Computed properties of Ni4N (P-43m)

Ni4N was derived from Fe4N (P-43m) by replacing Fe by Ni.

VASP relaxed the cell in PBEsol, with PBE PAW potentials (N, Ni), a 520 eV cutoff, Gaussian smearing of 0.1 eV. A copy was also relaxed with the machine-learned potential PET-OMat-S.

Computing times, on virtual CPUs of a shared server
Method | k-points | One run
PBEsol (VASP) | 10×10×10 | 86 s on 1 CPU
r2SCAN (VASP) | 10×10×10 | 8.1 min on 1 CPU
PET-OMat-S | n/a | under 1 s on 1 CPU
One run is the wall time to compute the 5-atom cell from scratch, at fixed geometry with those k-points, plus any analysis of its bands, orbitals and charges, which differs between methods.

The density of states is a broadened average over interpolated bands, and can be 20% or more from the value at the Fermi level itself. The properties listed below are for a state with no moment on Ni.

Method | Formation energy (eV/atom) | Volume per atom (Å³) | Density of states at E_F (states/eV per atom)
PBEsol | 0.152 | 10.31 | 0.89
PET-OMat-S | 0.172 | 10.70 | n/a

It has no band gap in PBEsol, and the states at the Fermi level are mainly Ni d.

A sample of this composition has been made, with a cell that fits Pm-3m (quoted by Terao, 1960).

At 0 K, PET-OMat-S finds almost no stiffness against one strain. In PBEsol it is unstable against its elements.

The crystal is cubic (P-43m). Its primitive cell in POSCAR format:
Ni4N
1.0
3.7218 0 0
0 3.7218 0
0 0 3.7218
N Ni
1 4
Direct
0 0 0
0.2689 0.2689 0.2689
0.2689 0.7311 0.7311
0.7311 0.7311 0.2689
0.7311 0.2689 0.7311